Relaxed structures: MoAl5

In MoAl5, one Al atom in 30 (next to 10 Al and 2 Mo) was replaced by Ge, Sn or Pb. All runs used one cell of 36 atoms, in which the atoms and the lattice relaxed.

MoAl5 (C2/c), relaxed in PBE:
{"group": "C2/c", "cell": {"a": 8.575, "b": 4.949, "c": 9.223, "beta": 108.04}, "sites": [["Al", "4e", 0, 0.0956, 0.25], ["Al", "8f", 0.0807, 0.25, 0.9925], ["Al", "8f", 0.1727, 0.4225, 0.75], ["Mo", "4d", 0.25, 0.25, 0.5]]}

Ge substituting for Al (next to 10 Al and 2 Mo) in MoAl5 (C2/c), 1 in 30, relaxed in r2SCAN:
36
Lattice="-7.3603 -4.2495 -0.0139 -0.0054 -8.4895 -0.0069 2.4657 1.4236 8.7443" pbc="T T T"
Al -4.933 -11.326 0.037
Mo -4.914 -8.495 -0.005
Al -2.462 -7.08 0.042
Mo -2.468 -4.247 0.013
Al -0.009 -2.83 0.047
Al -6.607 -11.318 2.155
Al -4.063 -9.849 2.182
Al -6.522 -8.527 2.169
Al -1.61 -8.536 2.176
Al -4.133 -7.103 2.181
Al -6.526 -5.622 2.162
Al -1.59 -5.635 2.17
Ge -4.04 -4.328 2.176
Al -1.676 -2.822 2.189
Al -4.893 -11.303 4.301
Al -2.445 -7.07 4.309
Mo -4.896 -5.648 4.338
Al 0.008 -2.82 4.318
Mo -2.451 -9.897 4.363
Al -4.906 -8.479 4.419
Mo 0.006 -5.654 4.356
Al -2.435 -4.234 4.421
Al 0.012 0.004 4.425
Al -3.215 -8.483 6.542
Al -0.84 -7.022 6.548
Al -3.294 -5.7 6.538
Al -3.284 -2.789 6.548
Al 1.612 -5.696 6.554
Al -0.759 -4.237 6.557
Al 1.613 -2.773 6.555
Al -0.837 -1.456 6.559
Al 1.698 0.007 6.55
Al -4.906 -8.479 8.662
Mo 2.454 -7.065 8.733
Al -2.457 -4.247 8.674
Al 0.009 0.002 8.684

Ge substituting for Al (next to 10 Al and 2 Mo) in MoAl5 (C2/c), 1 in 30, relaxed in PBE:
36
Lattice="-7.433 -4.2915 -0.0151 -0.0053 -8.5737 -0.0075 2.4911 1.4382 8.7772" pbc="T T T"
Al -4.984 -11.435 0.039
Mo -4.962 -8.579 -0.008
Al -2.486 -7.151 0.048
Mo -2.491 -4.289 0.013
Al -0.009 -2.859 0.051
Al -6.682 -11.43 2.163
Al -4.097 -9.938 2.187
Al -6.582 -8.619 2.175
Al -1.621 -8.628 2.183
Al -4.183 -7.173 2.187
Al -6.588 -5.67 2.17
Al -1.601 -5.682 2.179
Ge -4.077 -4.375 2.183
Al -1.699 -2.848 2.196
Al -4.942 -11.411 4.312
Al -2.468 -7.14 4.318
Al 0.009 -2.848 4.33
Mo -2.474 -9.997 4.377
Al -4.954 -8.563 4.44
Mo -4.944 -5.706 4.353
Mo 0.007 -5.71 4.374
Al -2.456 -4.276 4.444
Al 0.013 0.004 4.448
Al -3.237 -8.566 6.563
Al -0.852 -7.084 6.572
Al -3.33 -5.765 6.56
Al 1.624 -5.76 6.58
Al -0.756 -4.279 6.583
Al -3.32 -2.809 6.572
Al 1.625 -2.791 6.579
Al -0.849 -1.478 6.583
Al 1.725 0.008 6.575
Al -4.953 -8.562 8.689
Al -2.482 -4.291 8.7
Al 0.011 0.002 8.711
Mo 2.482 -7.136 8.766

Sn substituting for Al (next to 10 Al and 2 Mo) in MoAl5 (C2/c), 1 in 30, relaxed in r2SCAN:
36
Lattice="-7.4001 -4.2725 -0.0008 -0.0098 -8.5279 -0.0004 2.4674 1.4246 8.779" pbc="T T T"
Mo -4.943 -8.538 0
Al -0.003 -2.854 0.039
Mo -0.003 -0.005 0.004
Al -2.483 -7.111 0.061
Al -6.674 -11.367 2.183
Al -4.086 -9.873 2.205
Al -6.555 -8.584 2.194
Al -1.628 -8.574 2.194
Al -4.18 -7.169 2.212
Al -6.605 -5.684 2.198
Al -1.568 -5.661 2.176
Sn -4.093 -4.304 2.194
Al -1.641 -2.818 2.19
Al -2.467 -7.102 4.327
Al 0.007 -2.849 4.35
Al -4.963 -11.322 4.392
Mo -4.953 -5.715 4.413
Mo 0 -5.684 4.389
Mo -2.461 -1.424 4.385
Al 0.005 -0.002 4.448
Al -4.949 -8.53 4.459
Al -2.418 -4.256 4.486
Al -3.243 -8.517 6.557
Al -0.855 -7.063 6.584
Al -3.323 -5.749 6.567
Al 1.599 -5.722 6.61
Al -0.758 -4.268 6.6
Al -3.318 -2.796 6.584
Al 1.615 -2.796 6.584
Al -0.849 -1.469 6.579
Al 1.698 0.001 6.589
Al -4.937 -8.524 8.708
Al -2.504 -4.305 8.682
Al 0 -0.005 8.72
Al -2.512 -9.908 8.775
Mo 0.027 -2.84 8.754

Sn substituting for Al (next to 10 Al and 2 Mo) in MoAl5 (C2/c), 1 in 30, relaxed in PBE:
36
Lattice="-7.4757 -4.3161 -0.0011 -0.0112 -8.6129 -0.0005 2.4929 1.4393 8.8111" pbc="T T T"
Mo -4.995 -8.624 -0.002
Al -0.002 -2.885 0.043
Mo -0.001 -0.006 0.004
Al -2.509 -7.183 0.069
Al -6.755 -11.486 2.193
Al -4.118 -9.963 2.21
Al -6.616 -8.681 2.201
Al -1.641 -8.667 2.202
Al -4.235 -7.239 2.219
Al -6.672 -5.736 2.207
Al -1.58 -5.707 2.185
Sn -4.134 -4.348 2.202
Al -1.663 -2.845 2.197
Al -2.492 -7.173 4.335
Al -5.017 -11.428 4.405
Mo -5.007 -5.777 4.429
Mo -0.001 -5.741 4.406
Al 0.008 -2.879 4.362
Mo -2.486 -1.44 4.401
Al -5 -8.616 4.479
Al -2.439 -4.297 4.509
Al 0.006 -0.004 4.471
Al -3.268 -8.601 6.577
Al -0.869 -7.126 6.608
Al -3.362 -5.817 6.588
Al 1.608 -5.785 6.638
Al -0.755 -4.312 6.627
Al -3.357 -2.816 6.608
Al 1.626 -2.816 6.608
Al -0.864 -1.494 6.604
Al 1.727 0.002 6.612
Al -4.989 -8.609 8.735
Al -2.534 -4.351 8.706
Al 0.002 -0.006 8.745
Al -2.544 -10.001 8.809
Mo 0.032 -2.868 8.786

Pb substituting for Al (next to 10 Al and 2 Mo) in MoAl5 (C2/c), 1 in 30, relaxed in r2SCAN:
36
Lattice="-7.4194 -4.2836 0.0043 -0.0098 -8.5502 0.0022 2.4693 1.4256 8.7944" pbc="T T T"
Al 0 -2.868 0.035
Mo 0.001 -0.01 0.008
Al -2.491 -7.128 0.071
Al -6.716 -11.389 2.191
Al -4.093 -9.874 2.217
Al -6.571 -8.611 2.204
Al -1.633 -8.597 2.202
Al -4.201 -7.198 2.227
Al -6.641 -5.713 2.213
Al -1.56 -5.673 2.177
Pb -4.117 -4.294 2.202
Al -1.626 -2.818 2.19
Al -2.475 -7.119 4.333
Al -4.989 -11.33 4.43
Mo -4.978 -5.754 4.445
Mo -0.001 -5.701 4.404
Al 0.009 -2.862 4.365
Mo -2.467 -1.434 4.391
Al -4.968 -8.555 4.476
Al -2.403 -4.266 4.516
Al 0.006 -0.006 4.458
Al -3.254 -8.538 6.561
Al -0.859 -7.086 6.599
Al -3.335 -5.776 6.576
Al 1.596 -5.738 6.637
Al -0.755 -4.286 6.622
Al -3.332 -2.803 6.599
Al 1.618 -2.81 6.597
Al -0.854 -1.478 6.591
Al 1.701 -0.003 6.603
Al -4.952 -8.545 8.726
Al -2.529 -4.339 8.682
Al -0.004 -0.012 8.736
Al -2.538 -9.915 8.773
Mo -2.488 -7.136 8.794
Mo 0.047 -2.853 8.753

Pb substituting for Al (next to 10 Al and 2 Mo) in MoAl5 (C2/c), 1 in 30, relaxed in PBE:
36
Lattice="-7.4974 -4.3286 0.0052 -0.0107 -8.6387 0.0026 2.4945 1.4402 8.8235" pbc="T T T"
Mo -7.493 -4.34 0.013
Al 0.001 -2.9 0.038
Al -2.518 -7.203 0.08
Al -6.803 -11.513 2.203
Al -4.124 -9.966 2.221
Al -6.633 -8.714 2.212
Al -1.646 -8.695 2.21
Al -4.258 -7.268 2.232
Al -6.712 -5.77 2.224
Al -1.575 -5.719 2.188
Pb -4.164 -4.334 2.21
Al -1.646 -2.846 2.196
Al -2.502 -7.194 4.34
Al -5.046 -11.434 4.444
Mo -0.002 -5.76 4.421
Al 0.01 -2.895 4.376
Mo -2.493 -1.454 4.406
Al -5.022 -8.642 4.496
Mo -5.034 -5.822 4.46
Al -2.422 -4.308 4.539
Al 0.007 -0.01 4.481
Al -3.281 -8.626 6.579
Al -0.873 -7.153 6.622
Al -3.376 -5.849 6.594
Al -0.752 -4.334 6.649
Al -3.372 -2.824 6.622
Al 1.629 -2.83 6.619
Al -0.871 -1.505 6.616
Al 1.732 -0.002 6.622
Al 1.606 -5.804 6.664
Al -2.562 -4.389 8.704
Al -2.577 -10.008 8.804
Al -5.007 -8.633 8.752
Mo -2.515 -7.211 8.822
Mo 0.055 -2.884 8.783
Al -0.002 -0.015 8.757
